Relaxed structures: CoAl

In CoAl, every Co atom was replaced by Cu, Rh or Pt. Each began in the structure of CoAl, and the atoms and the lattice relaxed within its symmetry.

PtAl (Pm-3m), relaxed in r2SCAN+rVV10 (VASP):
{"group": "Pm-3m", "cell": {"a": 3.06}, "sites": [["Al", "1b", 0.5, 0.5, 0.5], ["Pt", "1a", 0, 0, 0]]}

RhAl (Pm-3m), held on the lattice of CoAl, relaxed in PBEsol (VASP):
{"group": "Pm-3m", "cell": {"a": 2.823}, "sites": [["Al", "1b", 0.5, 0.5, 0.5], ["Rh", "1a", 0, 0, 0]]}
